Relaxed structures: FeNiB

One point defect at a time was put into FeNiB: B vacancy; Ni-on-Fe antisite; B-on-Ni antisite. The perfect cell has 24 atoms. Its lattice was held, and the atoms relaxed.

A neutral B vacancy in FeNiB (Ima2), 24-atom cell, spin-polarized, relaxed in PBEsol:
23
Lattice="4.1877 0 4.955 4.1877 0 -4.955 4.1877 4.9863 0" pbc="T T T"
B 4.136 0.012 -3.716
Ni 5.224 1.664 -2.882
Ni 7.313 3.289 -2.886
Fe 9.427 4.166 -2.117
Fe 3.132 0.829 -2.042
Fe 5.243 4.157 -2.042
B 4.188 2.493 -1.233
B 6.29 2.493 -1.24
B 8.375 2.493 -1.242
Ni 1.037 0.81 -0.368
Ni 5.239 0.81 -0.431
Ni 7.338 4.176 -0.368
Ni 11.512 4.176 -0.431
Fe 3.14 1.633 0.415
Fe 7.32 1.681 0.401
Fe 9.431 3.305 0.401
Fe 5.235 3.353 0.415
B 6.281 0 1.238
B 8.427 4.974 1.239
Ni 5.25 1.697 2.069
Ni 7.339 3.322 2.073
Fe 3.136 0.821 2.838
B 6.273 2.493 3.715

A neutral Ni-on-Fe antisite in FeNiB (Ima2), 24-atom cell, spin-polarized, relaxed in PBEsol:
24
Lattice="4.1877 0 4.955 4.1877 0 -4.955 4.1877 4.9863 0" pbc="T T T"
B 4.164 0.003 -3.716
Ni 5.235 1.658 -2.884
Ni 7.315 3.301 -2.887
Fe 3.134 0.839 -2.056
Fe 7.335 0.839 -2.056
Fe 9.422 4.158 -2.104
Fe 5.235 4.173 -2.04
B 4.205 2.491 -1.247
B 6.264 2.491 -1.247
B 8.391 2.511 -1.227
Ni 1.047 0.833 -0.393
Ni 5.235 0.807 -0.42
Ni 7.322 4.16 -0.419
Fe 3.159 1.642 0.396
Fe 7.31 1.642 0.396
Fe 5.235 3.329 0.417
Ni 9.422 3.332 0.411
B 2.117 0.003 1.239
B 8.385 4.983 1.237
B 10.459 4.983 1.237
Ni 5.235 1.683 2.075
Ni 7.342 3.301 2.068
B 6.266 2.511 3.728
Ni 7.335 4.16 4.536

A neutral B-on-Ni antisite in FeNiB (Ima2), 24-atom cell, spin-polarized, relaxed in PBEsol:
24
Lattice="4.1877 0 4.955 4.1877 0 -4.955 4.1877 4.9863 0" pbc="T T T"
B 8.33 4.967 -3.693
Ni 5.235 1.683 -2.853
Ni 7.275 3.302 -2.927
Fe 3.118 0.851 -2.055
Fe 7.351 0.851 -2.055
Fe 9.422 4.148 -2.059
B 8.357 2.529 -1.315
B 4.2 2.525 -1.224
B 6.269 2.525 -1.224
Ni 5.235 0.865 -0.393
Ni 7.366 4.15 -0.418
Ni 11.478 4.15 -0.418
B 1.047 0.553 -0.206
Fe 2.96 1.588 0.31
Fe 7.509 1.588 0.31
Fe 9.422 3.271 0.38
Fe 5.235 3.436 0.4
B 4.221 0.011 1.252
B 6.248 0.011 1.252
B 6.327 4.967 1.262
Ni 5.235 1.72 2.017
Ni 7.382 3.302 2.028
Fe 9.422 4.313 3.034
B 6.299 2.529 3.64
